Computed properties of Zr4PtPd3Ge4 (Pm)

This crystal was derived from Hf4PtPd3Si4 (Pm; itself made from HfPdSi by substitution) by replacing Hf by Zr, then replacing Si by Ge.

How was it computed?
The DFT code relaxed the cell in PBE, with the DFT code's soft PAW datasets, plane waves to 420 eV, Gaussian smearing of 0.1 eV. A copy was also relaxed with the machine-learned potential PET-OMat-S.

Computing times, on virtual CPUs of a shared Intel Xeon (Granite Rapids) server
Method | k-points | One run
PBE | 5×8×4 | 4.3 min on 1 CPU
PET-OMat-S | n/a | under 1 s on 1 CPU
One run is the wall time to compute the 12-atom cell from scratch, at fixed geometry with those k-points, plus any analysis of its bands, orbitals and charges, which differs between methods.

The density of states is a broadened average over interpolated bands, and can be 20% or more from the value at the Fermi level itself.

What does the calculation predict?
Property | Method and value
Formation energy (eV/atom) | PBE gives −0.934, PET-OMat-S gives −0.928
Volume per atom (Å³) | PBE gives 17.38, PET-OMat-S gives 17.39
Bulk modulus (GPa) | PET-OMat-S gives 150
Density of states within 0.4 eV of E_F (states/eV per atom) | PBE gives 0.33

It has no band gap in PBE.

What is known of its stability?
At 0 K, PET-OMat-S finds no imaginary vibration in a supercell of 48 atoms.

Where are the atoms?
The crystal is monoclinic (Pm). Its primitive cell in extended XYZ format, in Å:
12
Lattice="0 -0.021 -6.7217 -3.9911 0 0 0 7.7748 0.0012" pbc="T T T"
Ge 0 0.952 -5.026
Ge -1.996 6.808 -1.699
Ge 0 2.929 -1.663
Ge -1.996 4.812 -5.06
Pd -1.996 4.361 -0.952
Pd 0 3.396 -5.764
Pd 0 0.471 -2.399
Zr 0 5.322 -3.168
Zr -1.996 2.436 -3.551
Zr 0 6.338 -6.51
Zr -1.996 1.42 -0.204
Pt -1.996 7.279 -4.327